Relaxed structures: Ti2FeAl3

Films of Ti2FeAl3 with (10-10) faces were cut to different thicknesses. Each has the bulk's composition, and bare surfaces. Indices refer to the conventional cell of the ordered crystal (P63/mmc). The in-plane lattice was held at the bulk's, and all atoms relaxed.

The (10-10) surface of Ti2FeAl3 (P63/mmc), 4.4 Å film, spin-polarized, relaxed in PBEsol:
12
Lattice="5.0396 0 0 0 7.9103 0 0 0 15.9097" pbc="T T F"
Al 2.52 1.978 6.495
Ti 0 0.504 6.841
Ti 0 3.451 6.841
Al 1.25 5.933 7.071
Al 3.79 5.933 7.071
Fe 2.52 0 7.955
Fe 2.52 3.955 7.955
Al 1.25 1.978 8.838
Al 3.79 1.978 8.838
Ti 0 4.459 9.068
Ti 0 7.406 9.068
Al 2.52 5.933 9.414

The (10-10) surface of Ti2FeAl3 (P63/mmc), 8.7 Å film, spin-polarized, relaxed in PBEsol:
24
Lattice="5.0396 0 0 0 7.9103 0 0 0 20.2742" pbc="T T F"
Al 2.52 1.978 6.369
Ti 0 0.502 6.794
Ti 0 3.453 6.794
Al 1.244 5.933 7.091
Al 3.796 5.933 7.091
Fe 2.52 3.965 7.896
Fe 2.52 7.9 7.896
Al 1.276 1.978 8.703
Al 3.764 1.978 8.703
Al 2.52 5.933 9.335
Ti 0 4.411 9.449
Ti 0 7.455 9.449
Ti 2.52 0.456 10.826
Ti 2.52 3.5 10.826
Al 0 1.978 10.939
Al 1.244 5.933 11.571
Al 3.795 5.933 11.571
Fe 0 0.01 12.378
Fe 0 3.945 12.378
Al 1.276 1.978 13.183
Al 3.764 1.978 13.183
Ti 2.52 4.457 13.48
Ti 2.52 7.408 13.48
Al 0 5.933 13.905

The (10-10) surface of Ti2FeAl3 (P63/mmc), 13.1 Å film, spin-polarized, relaxed in PBEsol:
36
Lattice="5.0396 0 0 0 7.9103 0 0 0 24.6387" pbc="T T F"
Al 2.52 1.978 6.364
Ti 0 0.501 6.78
Ti 0 3.454 6.78
Al 1.241 5.933 7.113
Al 3.798 5.933 7.113
Fe 2.52 3.967 7.919
Fe 2.52 7.898 7.919
Al 1.278 1.978 8.683
Al 3.761 1.978 8.683
Ti 0 4.411 9.438
Al 2.52 5.933 9.352
Ti 0 7.454 9.438
Ti 2.52 0.446 10.866
Al 0 1.978 10.881
Ti 2.52 3.509 10.866
Al 1.258 5.933 11.574
Al 3.782 5.933 11.574
Fe 0 0 12.319
Fe 0 3.955 12.319
Al 1.258 1.978 13.064
Al 3.782 1.978 13.064
Ti 2.52 4.401 13.773
Al 0 5.933 13.758
Ti 2.52 7.465 13.773
Ti 0 0.456 15.201
Ti 0 3.499 15.201
Al 2.52 1.978 15.286
Al 1.278 5.933 15.955
Al 3.761 5.933 15.955
Fe 2.52 0.012 16.72
Fe 2.52 3.943 16.72
Al 1.241 1.978 17.526
Al 3.798 1.978 17.526
Ti 0 4.456 17.858
Ti 0 7.41 17.858
Al 2.52 5.933 18.274
